Relaxed structures: BiSbSTe2

Biaxial strain was applied to a sheet of BiSbSTe2 in its plane. Positive strain is tensile. Only the atoms relaxed in the strained cells.

A sheet of BiSbSTe2, relaxed in PBEsol (VASP):
5
Lattice="4.1666 0 0 -2.0833 3.6083 0 0 0 19.9159" pbc="T T F"
Te 0 2.406 6.507
Bi 2.083 1.203 8.317
S 0 0 10.057
Sb 0 2.406 11.68
Te 2.083 1.203 13.411

A sheet of BiSbSTe2, relaxed in r2SCAN (GPAW):
5
Lattice="4.2131 0 0 -2.1065 3.6486 0 0 0 19.9159" pbc="T T F"
Te 0 2.432 6.486
Bi 2.107 1.216 8.282
S 0 0 10.052
Sb 0 2.432 11.718
Te 2.107 1.216 13.433

A sheet of BiSbSTe2, relaxed in PBE (SIESTA):
5
Lattice="4.2649 0 0 -2.1324 3.6935 0 0 0 19.9159" pbc="T T F"
Te 0 2.462 6.444
Bi 2.132 1.231 8.274
S 0 0 10.051
Sb 0 2.462 11.725
Te 2.132 1.231 13.478

A sheet of BiSbSTe2, +1.5% biaxial strain in its plane, relaxed in PBEsol (VASP):
5
Lattice="4.2288 0 0 -2.1144 3.6623 0 0 0 19.9159" pbc="T T F"
Te 0 2.442 6.566
Bi 2.114 1.221 8.347
S 0 0 10.055
Sb 0 2.442 11.649
Te 2.114 1.221 13.355

A sheet of BiSbSTe2, +3% biaxial strain in its plane, relaxed in PBEsol (VASP):
5
Lattice="4.2913 0 0 -2.1457 3.7164 0 0 0 19.9159" pbc="T T F"
Te 0 2.478 6.625
Bi 2.146 1.239 8.378
S 0 0 10.053
Sb 0 2.478 11.618
Te 2.146 1.239 13.298

A sheet of BiSbSTe2, +4.5% biaxial strain in its plane, relaxed in PBEsol (VASP):
5
Lattice="4.3538 0 0 -2.1769 3.7705 0 0 0 19.9159" pbc="T T F"
Te 0 2.514 6.685
Bi 2.177 1.257 8.41
S 0 0 10.052
Sb 0 2.514 11.586
Te 2.177 1.257 13.24

A sheet of BiSbSTe2, +4.5% biaxial strain in its plane, relaxed in r2SCAN (GPAW):
5
Lattice="4.4027 0 0 -2.2013 3.8128 0 0 0 19.9159" pbc="T T F"
Te 0 2.542 6.653
Bi 2.201 1.271 8.366
S 0 0 10.047
Sb 0 2.542 11.633
Te 2.201 1.271 13.273

A sheet of BiSbSTe2, +4.5% biaxial strain in its plane, relaxed in PBE (SIESTA):
5
Lattice="4.4561 0 0 -2.2281 3.8591 0 0 0 19.9159" pbc="T T F"
Te 0 2.573 6.611
Bi 2.228 1.286 8.355
S 0 0 10.045
Sb 0 2.573 11.642
Te 2.228 1.286 13.318
